Relaxed structures: Ge2Si11C

Biaxial strain was applied to Ge2Si11C in the (100) plane. Positive strain is tensile. Indices refer to the conventional cell of the ordered crystal (Imm2). On the tetragonal axes of the simpler crystal in which Si and Ge aren't told apart, (100) is of the type {100}. The atoms and the rest of the lattice relaxed, so that the only stress is the imposed one.

Ge2Si11C (Imm2), +0.8% biaxial strain in the (100) plane, relaxed in r2SCAN (VASP):
{"group": "Imm2", "cell": {"a": 3.744, "b": 3.784, "c": 37.647}, "sites": [["C", "2a", 0, 0, 0.6418], ["Ge", "2a", 0, 0, 0.2061], ["Ge", "2a", 0, 0, 0.3561], ["Si", "2a", 0, 0, 0.079], ["Si", "2a", 0, 0, 0.5053], ["Si", "2a", 0, 0, 0.781], ["Si", "2a", 0, 0, 0.9313], ["Si", "2b", 0, 0.5, 0.1156], ["Si", "2b", 0, 0.5, 0.2439], ["Si", "2b", 0, 0.5, 0.3942], ["Si", "2b", 0, 0.5, 0.542], ["Si", "2b", 0, 0.5, 0.668], ["Si", "2b", 0, 0.5, 0.8176], ["Si", "2b", 0, 0.5, 0.9681]]}

Ge2Si11C (Imm2), +0.8% biaxial strain in the (100) plane, relaxed in PBEsol (Quantum ESPRESSO):
{"group": "Imm2", "cell": {"a": 3.731, "b": 3.78, "c": 37.551}, "sites": [["C", "2a", 0, 0, 0.6418], ["Ge", "2a", 0, 0, 0.2056], ["Ge", "2a", 0, 0, 0.3561], ["Si", "2a", 0, 0, 0.0796], ["Si", "2a", 0, 0, 0.5057], ["Si", "2a", 0, 0, 0.7807], ["Si", "2a", 0, 0, 0.9315], ["Si", "2b", 0, 0.5, 0.1162], ["Si", "2b", 0, 0.5, 0.2434], ["Si", "2b", 0, 0.5, 0.3943], ["Si", "2b", 0, 0.5, 0.5425], ["Si", "2b", 0, 0.5, 0.667], ["Si", "2b", 0, 0.5, 0.8173], ["Si", "2b", 0, 0.5, 0.9684]]}

Ge2Si11C (Imm2), +1.6% biaxial strain in the (100) plane, relaxed in r2SCAN (VASP):
{"group": "Imm2", "cell": {"a": 3.73, "b": 3.815, "c": 37.946}, "sites": [["C", "2a", 0, 0, 0.6417], ["Ge", "2a", 0, 0, 0.2064], ["Ge", "2a", 0, 0, 0.3563], ["Si", "2a", 0, 0, 0.079], ["Si", "2a", 0, 0, 0.5053], ["Si", "2a", 0, 0, 0.7812], ["Si", "2a", 0, 0, 0.9314], ["Si", "2b", 0, 0.5, 0.1154], ["Si", "2b", 0, 0.5, 0.2439], ["Si", "2b", 0, 0.5, 0.3942], ["Si", "2b", 0, 0.5, 0.5419], ["Si", "2b", 0, 0.5, 0.668], ["Si", "2b", 0, 0.5, 0.8176], ["Si", "2b", 0, 0.5, 0.968]]}

Ge2Si11C (Imm2), +1.6% biaxial strain in the (100) plane, relaxed in PBEsol (Quantum ESPRESSO):
{"group": "Imm2", "cell": {"a": 3.713, "b": 3.81, "c": 37.85}, "sites": [["C", "2b", 0, 0.5, 0.6417], ["Ge", "2b", 0, 0.5, 0.2058], ["Ge", "2b", 0, 0.5, 0.3563], ["Si", "2a", 0, 0, 0.1159], ["Si", "2a", 0, 0, 0.2433], ["Si", "2a", 0, 0, 0.3942], ["Si", "2a", 0, 0, 0.5423], ["Si", "2a", 0, 0, 0.6669], ["Si", "2a", 0, 0, 0.8172], ["Si", "2a", 0, 0, 0.9682], ["Si", "2b", 0, 0.5, 0.0797], ["Si", "2b", 0, 0.5, 0.5058], ["Si", "2b", 0, 0.5, 0.7809], ["Si", "2b", 0, 0.5, 0.9317]]}

Ge2Si11C (Imm2), +2.4% biaxial strain in the (100) plane, relaxed in r2SCAN (VASP):
{"group": "Imm2", "cell": {"a": 3.717, "b": 3.845, "c": 38.245}, "sites": [["C", "2b", 0, 0.5, 0.6415], ["Ge", "2b", 0, 0.5, 0.2065], ["Ge", "2b", 0, 0.5, 0.3565], ["Si", "2a", 0, 0, 0.1152], ["Si", "2a", 0, 0, 0.2439], ["Si", "2a", 0, 0, 0.3941], ["Si", "2a", 0, 0, 0.5417], ["Si", "2a", 0, 0, 0.668], ["Si", "2a", 0, 0, 0.8175], ["Si", "2a", 0, 0, 0.9679], ["Si", "2b", 0, 0.5, 0.079], ["Si", "2b", 0, 0.5, 0.5054], ["Si", "2b", 0, 0.5, 0.7813], ["Si", "2b", 0, 0.5, 0.9315]]}

Ge2Si11C (Imm2), +2.4% biaxial strain in the (100) plane, relaxed in PBEsol (Quantum ESPRESSO):
{"group": "Imm2", "cell": {"a": 3.695, "b": 3.84, "c": 38.148}, "sites": [["C", "2a", 0, 0, 0.6416], ["Ge", "2a", 0, 0, 0.206], ["Ge", "2a", 0, 0, 0.3565], ["Si", "2a", 0, 0, 0.0797], ["Si", "2a", 0, 0, 0.5059], ["Si", "2a", 0, 0, 0.781], ["Si", "2a", 0, 0, 0.9318], ["Si", "2b", 0, 0.5, 0.1158], ["Si", "2b", 0, 0.5, 0.2432], ["Si", "2b", 0, 0.5, 0.3941], ["Si", "2b", 0, 0.5, 0.5422], ["Si", "2b", 0, 0.5, 0.6668], ["Si", "2b", 0, 0.5, 0.8171], ["Si", "2b", 0, 0.5, 0.9682]]}

Ge2Si11C (Imm2), +2.4% biaxial strain in the (100) plane, other dimensions held, relaxed in r2SCAN (VASP):
{"group": "Imm2", "cell": {"a": 3.759, "b": 3.845, "c": 38.245}, "sites": [["C", "2b", 0, 0.5, 0.6416], ["Ge", "2b", 0, 0.5, 0.2065], ["Ge", "2b", 0, 0.5, 0.3563], ["Si", "2a", 0, 0, 0.1152], ["Si", "2a", 0, 0, 0.2441], ["Si", "2a", 0, 0, 0.3942], ["Si", "2a", 0, 0, 0.5417], ["Si", "2a", 0, 0, 0.6682], ["Si", "2a", 0, 0, 0.8176], ["Si", "2a", 0, 0, 0.9679], ["Si", "2b", 0, 0.5, 0.0788], ["Si", "2b", 0, 0.5, 0.5052], ["Si", "2b", 0, 0.5, 0.7813], ["Si", "2b", 0, 0.5, 0.9313]]}

Ge2Si11C (Imm2), +2.4% biaxial strain in the (100) plane, other dimensions held, relaxed in PBEsol (Quantum ESPRESSO):
{"group": "Imm2", "cell": {"a": 3.749, "b": 3.84, "c": 38.148}, "sites": [["C", "2a", 0, 0, 0.6416], ["Ge", "2a", 0, 0, 0.2059], ["Ge", "2a", 0, 0, 0.3563], ["Si", "2a", 0, 0, 0.0795], ["Si", "2a", 0, 0, 0.5057], ["Si", "2a", 0, 0, 0.7809], ["Si", "2a", 0, 0, 0.9316], ["Si", "2b", 0, 0.5, 0.1157], ["Si", "2b", 0, 0.5, 0.2435], ["Si", "2b", 0, 0.5, 0.3942], ["Si", "2b", 0, 0.5, 0.5422], ["Si", "2b", 0, 0.5, 0.6673], ["Si", "2b", 0, 0.5, 0.8173], ["Si", "2b", 0, 0.5, 0.9682]]}
